Monoclinic Ge2S3Se from first principles

This crystal was derived from Hf2S3Se (Pm; itself made from HfS2 by substitution) by replacing Hf by Ge.

Structure relaxed by r2SCAN+rVV10 in our DFT code. Also run on that structure: the hybrid HSE06 (our DFT code). Relaxed separately: rVV10 (our DFT code).

Computing times, on virtual CPUs of a shared AMD EPYC server
Method | k-points | One run
r2SCAN+rVV10 (our DFT code) | 6×10×6 | 1.7 min on 1 CPU
rVV10 (our DFT code) | 6×10×6 | 51 s on 1 CPU
r2SCAN+rVV10 (VASP, second run) | 6×10×6 | not given
HSE06 (our DFT code) | 6×10×6 | 75 s on 6 CPUs
RPA@r2SCAN (VASP) | n/a | not given
One run is the wall time to compute the 6-atom cell from scratch, at fixed geometry with those k-points, plus any analysis of its bands, orbitals and charges, which differs between methods. The RPA's time for a cell covers about twenty starts of its program, on the primitive cell and several k-meshes, which count as one run.

The formation energy's elemental references include the S8 molecule.

Property | r2SCAN+rVV10 | HSE06 | rVV10
Band gap (eV) | 0.41 | 0.85 | 0.00
Formation energy (eV/atom) | −0.305 | n/a | −0.230
Volume per atom (Å³) | 20.64 | n/a | 21.25
Bulk modulus (GPa) | n/a | n/a | 39
Harmonic-mean hole mass (m_e) | 0.50 | 0.47 | n/a
Shear modulus (GPa) | n/a | n/a | 20

In r2SCAN+rVV10 the gap is indirect; the valence edge is mainly Se p and S p; the conduction edge is mainly Ge s, S p and Se p.

At 0 K, r2SCAN+rVV10 finds no imaginary vibration at the zone centre. The RPA's numerical error is about 5 meV per atom in a crystal with a clear gap and 15 in one without, or at times three times that, so it doesn't resolve smaller differences. In RPA@r2SCAN (VASP), at the r2SCAN+rVV10 geometry, this crystal's formation energy from the elements is −0.309 eV/atom.

data_Ge2S3Se
_symmetry_space_group_name_H-M 'Pm'
_symmetry_Int_Tables_number 6
_cell_length_a 5.981
_cell_length_b 3.461
_cell_length_c 5.983
_cell_angle_alpha 90
_cell_angle_beta 90.01
_cell_angle_gamma 90
loop_
_atom_site_label
_atom_site_fract_x
_atom_site_fract_y
_atom_site_fract_z
S1 0.7675 0 0.3337
S2 0.2247 0 0.6688
S3 0.7654 0.5 0.8323
Se1 0.2498 0.5 0.1655
Ge1 0.9957 0 0.9973
Ge2 0.9969 0.5 0.5025